Relaxed structures: CaZnHf2N4

In CaZnHf2N4, one Zn atom in 4 was replaced by Li or In. All runs used one cell of 32 atoms, in which the atoms and the lattice relaxed.

CaZnHf2N4 (Cmcm), relaxed in r2SCAN+SOC:
{"group": "Cmcm", "cell": {"a": 3.26, "b": 10.859, "c": 11.285}, "sites": [["Ca", "4c", 0, 0.1016, 0.75], ["Hf", "8f", 0, 0.3669, 0.5507], ["N", "4a", 0, 0, 0], ["N", "4c", 0, 0.4402, 0.75], ["N", "8f", 0, 0.2608, 0.1049], ["Zn", "4c", 0, 0.1625, 0.25]]}

Li substituting for Zn in CaZnHf2N4 (Cmcm), 1 in 4, relaxed in r2SCAN:
32
Lattice="-1.6301 5.4138 0 6.5187 -0.0005 0 3.2594 -0.0003 -11.1912" pbc="T T T"
N 3.262 0.022 -11.159
N 6.516 0.015 -11.148
Hf 3.288 3.984 -10.549
Hf 6.489 3.977 -10.546
N 4.887 2.62 -9.993
N 8.15 2.575 -9.993
Ca 3.275 1.132 -8.393
Ca 6.51 1.074 -8.393
Li 4.891 3.628 -8.393
Zn 1.626 3.664 -8.393
N 3.284 4.712 -8.393
N 6.493 4.714 -8.393
N 1.631 2.575 -6.794
N 4.887 2.62 -6.794
Hf 3.288 3.984 -6.237
Hf 6.489 3.977 -6.24
N 3.262 0.022 -5.628
N 6.516 0.015 -5.639
Hf 1.634 1.446 -5.052
Hf 4.883 1.456 -5.065
N 3.259 2.831 -4.421
N 6.519 2.83 -4.425
N 1.629 0.641 -2.813
N 4.889 0.64 -2.783
Zn 3.259 1.746 -2.794
Zn 6.518 1.746 -2.801
Ca 1.629 4.288 -2.836
Ca 4.889 4.287 -2.76
N -0.001 2.831 -1.174
N 3.26 2.83 -1.171
Hf 4.894 1.445 -0.544
Hf 1.624 1.457 -0.531

Li substituting for Zn in CaZnHf2N4 (Cmcm), 1 in 4, relaxed in PBEsol:
32
Lattice="-1.6213 5.384 0 6.4845 -0.0002 0 3.2422 -0.0001 -11.1258" pbc="T T T"
N 3.245 0.022 -11.094
N 6.482 0.016 -11.088
Hf 3.269 3.962 -10.489
Hf 6.457 3.957 -10.488
N 4.862 2.603 -9.928
N 8.107 2.555 -9.929
Ca 3.257 1.132 -8.344
Ca 6.476 1.076 -8.344
Li 4.866 3.62 -8.344
Zn 1.616 3.656 -8.344
N 3.269 4.701 -8.344
N 6.456 4.707 -8.344
N 1.622 2.555 -6.76
N 4.862 2.603 -6.761
Hf 3.269 3.962 -6.2
Hf 6.457 3.957 -6.201
N 3.245 0.022 -5.595
N 6.482 0.016 -5.601
Hf 1.626 1.436 -5.019
Hf 4.858 1.444 -5.03
N 3.242 2.824 -4.389
N 6.485 2.823 -4.392
N 1.621 0.617 -2.793
N 4.863 0.617 -2.77
Zn 3.242 1.726 -2.778
Zn 6.485 1.726 -2.785
Ca 1.621 4.255 -2.814
Ca 4.864 4.255 -2.749
N -0.001 2.824 -1.174
N 3.242 2.823 -1.171
Hf 1.616 1.444 -0.532
Hf 4.868 1.435 -0.544

Li substituting for Zn in CaZnHf2N4 (Cmcm), 1 in 4, relaxed in r2SCAN+SOC:
32
Lattice="-1.6294 5.4117 0 6.5161 -0.0005 0 3.258 -0.0003 -11.189" pbc="T T T"
N 3.261 0.022 -11.157
N 6.514 0.015 -11.146
Hf 3.287 3.982 -10.547
Hf 6.487 3.975 -10.545
N 4.885 2.619 -9.991
N 8.146 2.574 -9.991
Ca 3.274 1.131 -8.392
Ca 6.508 1.073 -8.392
Li 4.889 3.626 -8.392
Zn 1.624 3.662 -8.392
N 3.282 4.709 -8.392
N 6.49 4.713 -8.392
N 1.63 2.574 -6.792
N 4.885 2.619 -6.792
Hf 3.287 3.982 -6.236
Hf 6.487 3.975 -6.239
N 3.261 0.022 -5.627
N 6.514 0.015 -5.638
Hf 1.634 1.445 -5.051
Hf 4.881 1.456 -5.064
N 3.257 2.83 -4.421
N 6.516 2.829 -4.425
N 1.629 0.64 -2.812
N 4.887 0.64 -2.783
Zn 3.258 1.746 -2.794
Zn 6.516 1.746 -2.801
Ca 1.629 4.286 -2.836
Ca 4.887 4.286 -2.758
N -0.001 2.83 -1.173
N 3.258 2.829 -1.17
Hf 4.892 1.445 -0.544
Hf 1.623 1.456 -0.531

In substituting for Zn in CaZnHf2N4 (Cmcm), 1 in 4, relaxed in r2SCAN:
32
Lattice="-1.6298 5.4741 0.0361 6.5222 0.0008 0.0031 3.2556 -0.0765 -11.5363" pbc="T T T"
Hf 3.22 3.866 -11.163
Hf 6.529 3.857 -11.115
N 4.848 2.509 -10.404
N 8.152 2.555 -10.338
Ca 3.22 1.021 -8.981
In 4.853 3.683 -8.678
Zn 1.626 3.637 -8.634
N 6.561 4.844 -8.428
N 3.181 4.874 -8.367
Ca 6.537 1.112 -8.179
N 1.603 2.62 -6.889
N 4.902 2.588 -6.875
Hf 3.202 4.046 -6.225
Hf 6.542 4.053 -6.204
N 6.513 0.026 -5.724
N 3.246 -0.031 -5.598
Hf 1.627 1.46 -5.145
Hf 4.87 1.453 -5.141
N 3.252 2.862 -4.481
N 6.502 2.87 -4.478
Zn 3.256 1.757 -2.877
Zn 6.5 1.755 -2.88
Ca 1.615 4.339 -2.904
Ca 4.879 4.325 -2.925
N 1.612 0.65 -2.807
N 4.882 0.634 -2.802
N -0.03 2.851 -1.277
N 3.259 2.836 -1.248
Hf 1.63 1.35 -0.652
Hf 4.86 1.351 -0.615
N 1.617 5.41 -0.059
N 4.874 5.452 0.03

In substituting for Zn in CaZnHf2N4 (Cmcm), 1 in 4, relaxed in PBEsol:
32
Lattice="-1.6215 5.4466 0.0336 6.489 0.0009 0.0033 3.2388 -0.0715 -11.4507" pbc="T T T"
Hf 3.203 3.862 -11.069
Hf 6.495 3.854 -11.026
N 4.824 2.492 -10.325
N 8.109 2.541 -10.259
Ca 3.204 1.042 -8.882
Zn 1.617 3.635 -8.574
In 4.83 3.68 -8.615
N 6.531 4.844 -8.38
N 3.162 4.873 -8.322
Ca 6.502 1.118 -8.129
N 1.596 2.598 -6.852
N 4.874 2.565 -6.832
Hf 3.189 4.018 -6.181
Hf 6.508 4.029 -6.16
N 6.479 0.022 -5.685
N 3.23 -0.033 -5.564
Hf 1.618 1.445 -5.103
Hf 4.846 1.433 -5.094
N 3.234 2.853 -4.443
N 6.471 2.861 -4.44
Zn 3.239 1.738 -2.854
Zn 6.467 1.737 -2.857
Ca 1.607 4.308 -2.885
Ca 4.854 4.296 -2.899
N 1.604 0.629 -2.799
N 4.856 0.614 -2.797
N -0.029 2.843 -1.272
N 3.242 2.832 -1.247
Hf 1.62 1.35 -0.642
Hf 4.837 1.355 -0.602
N 1.609 5.387 -0.054
N 4.849 5.427 0.024

In substituting for Zn in CaZnHf2N4 (Cmcm), 1 in 4, relaxed in r2SCAN+SOC:
32
Lattice="-1.6291 5.4723 0.0371 6.5186 0.0007 0.0033 3.2536 -0.0788 -11.5386" pbc="T T T"
Hf 3.218 3.86 -11.167
Hf 6.524 3.85 -11.119
N 4.845 2.505 -10.406
N 8.147 2.552 -10.34
Ca 3.219 1.018 -8.989
In 4.85 3.682 -8.681
Zn 1.626 3.635 -8.636
N 6.557 4.842 -8.422
N 3.179 4.873 -8.362
Ca 6.534 1.113 -8.179
N 1.602 2.62 -6.889
N 4.899 2.588 -6.876
Hf 3.2 4.046 -6.225
Hf 6.539 4.053 -6.205
N 6.509 0.026 -5.724
N 3.245 -0.031 -5.598
Hf 1.626 1.462 -5.147
Hf 4.867 1.454 -5.144
N 3.25 2.86 -4.482
N 6.499 2.867 -4.479
Zn 3.254 1.754 -2.878
Zn 6.496 1.753 -2.881
Ca 1.614 4.335 -2.904
Ca 4.876 4.322 -2.926
N 1.611 0.647 -2.804
N 4.879 0.631 -2.798
N -0.03 2.848 -1.277
N 3.257 2.833 -1.248
Hf 1.629 1.347 -0.652
Hf 4.857 1.347 -0.616
N 1.615 5.406 -0.058
N 4.871 5.449 0.032
